Relaxed structures: BaGa4Sn

Films of BaGa4Sn with (11-20) faces were cut to different thicknesses. Each has the bulk's composition, and bare surfaces. The in-plane lattice was held at the bulk's, and all atoms relaxed.

BaGa4Sn (P3m1), relaxed in PBEsol (GPAW):
{"group": "P3m1", "cell": {"a": 4.76, "c": 7.17}, "sites": [["Ba", "1a", 0, 0, 0.4903], ["Ga", "1a", 0, 0, 0.0132], ["Ga", "1b", "1/3", "2/3", 0.1921], ["Ga", "1c", "2/3", "1/3", 0.1907], ["Ga", "1c", "2/3", "1/3", 0.817], ["Sn", "1b", "1/3", "2/3", 0.7968]]}

The (11-20) surface of BaGa4Sn (P3m1), 4.8 Å film, relaxed in PBEsol (GPAW):
12
Lattice="7.1694 0 0 0 8.2453 0 0 0 15.378" pbc="T T F"
Sn 1.197 1.511 6.145
Ga 5.674 0.875 6.278
Ba 3.572 4.226 6.468
Ga 0.164 4.481 6.678
Ga 1.366 6.946 6.661
Ga 5.952 6.696 7.155
Ga 5.952 2.573 8.223
Ga 0.164 0.359 8.7
Ga 1.366 2.824 8.717
Ba 3.572 0.103 8.91
Ga 5.674 4.998 9.1
Sn 1.197 5.634 9.233

The (11-20) surface of BaGa4Sn (P3m1), 7.1 Å film, relaxed in PBEsol (GPAW):
18
Lattice="7.1694 0 0 0 8.2453 0 0 0 17.7559" pbc="T T F"
Sn 1.443 1.619 6.253
Ba 3.738 4.095 6.256
Ga 5.692 6.761 6.55
Ga 1.169 7.022 6.631
Ga 0.058 4.399 6.898
Ga 6.08 1.179 6.982
Ba 3.573 0.151 8.878
Ga 1.153 2.493 8.878
Ga 5.62 2.908 8.878
Sn 1.95 5.401 8.878
Ga 5.289 5.482 8.878
Ga 6.996 7.624 8.878
Ga 6.08 1.179 10.774
Ga 0.058 4.399 10.858
Ga 1.169 7.022 11.124
Ga 5.692 6.761 11.206
Sn 1.443 1.619 11.503
Ba 3.738 4.095 11.5

The (11-20) surface of BaGa4Sn (P3m1), 9.5 Å film, relaxed in PBEsol (GPAW):
24
Lattice="7.1694 0 0 0 8.2453 0 0 0 20.1339" pbc="T T F"
Sn 1.452 1.311 6.27
Ba 3.584 4.085 6.549
Ga 1.421 6.749 6.455
Ga 7.072 4.289 6.719
Ga 5.943 1.445 6.781
Ga 5.978 6.93 6.844
Ga 1.254 2.683 8.665
Ba 3.602 8.23 8.805
Ga 0.02 0.052 8.934
Ga 5.733 2.781 9.034
Ga 5.594 5.396 8.965
Sn 1.364 5.521 8.973
Ga 5.733 6.903 11.1
Ga 5.594 1.273 11.169
Sn 1.364 1.398 11.161
Ga 0.02 4.175 11.2
Ba 3.602 4.107 11.329
Ga 1.254 6.805 11.469
Ga 5.978 2.808 13.29
Ga 7.072 0.167 13.415
Ga 5.943 5.568 13.353
Ba 3.584 8.208 13.585
Ga 1.421 2.627 13.679
Sn 1.452 5.433 13.864
